Relaxed structures: Li2TaNbO6

In Li2TaNbO6, one Nb atom in 4 was replaced by Zr or W. All runs used one cell of 40 atoms, in which the atoms and the lattice relaxed.

Zr substituting for Nb in Li2TaNbO6 (R3), 1 in 4, spin-polarized, relaxed in PBE (VASP):
{"group": "R3", "cell": {"a": 10.413, "c": 14.051}, "sites": [["Li", "3a", 0, 0, 0.2799], ["Li", "3a", 0, 0, 0.7816], ["Li", "9b", 0.0008, 0.5011, 0.7773], ["Li", "9b", 0.1665, 0.3346, 0.6147], ["Nb", "9b", 0.1666, 0.8322, 0.8332], ["O", "9b", 0.0015, 0.1876, 0.2324], ["O", "9b", 0.0046, 0.3143, 0.7337], ["O", "9b", 0.0047, 0.8144, 0.732], ["O", "9b", 0.0049, 0.6905, 0.2306], ["O", "9b", 0.0177, 0.8529, 0.3935], ["O", "9b", 0.0222, 0.1627, 0.899], ["O", "9b", 0.1717, 0.1461, 0.0648], ["O", "9b", 0.1772, 0.4861, 0.2333], ["Ta", "3a", 0, 0, 0.9981], ["Ta", "9b", 0.1671, 0.3399, 0.3295], ["Zr", "3a", 0, 0, 0.4929]]}

W substituting for Nb in Li2TaNbO6 (R3), 1 in 4, spin-polarized, relaxed in PBE (VASP):
{"group": "R3", "cell": {"a": 10.385, "c": 13.904}, "sites": [["Li", "3a", 0, 0, 0.2705], ["Li", "3a", 0, 0, 0.7771], ["Li", "9b", 0.0019, 0.5019, 0.7761], ["Li", "9b", 0.1638, 0.8302, 0.6149], ["Nb", "9b", 0.0032, 0.5002, 0.497], ["O", "9b", 0.0018, 0.6928, 0.2344], ["O", "9b", 0.0047, 0.8119, 0.7328], ["O", "9b", 0.0052, 0.1916, 0.232], ["O", "9b", 0.0061, 0.3161, 0.7314], ["O", "9b", 0.0177, 0.1611, 0.8981], ["O", "9b", 0.025, 0.8619, 0.4033], ["O", "9b", 0.1665, 0.026, 0.5671], ["O", "9b", 0.1709, 0.148, 0.0652], ["Ta", "3a", 0, 0, 0.9983], ["Ta", "9b", 0.166, 0.3365, 0.3271], ["W", "3a", 0, 0, 0.4899]]}
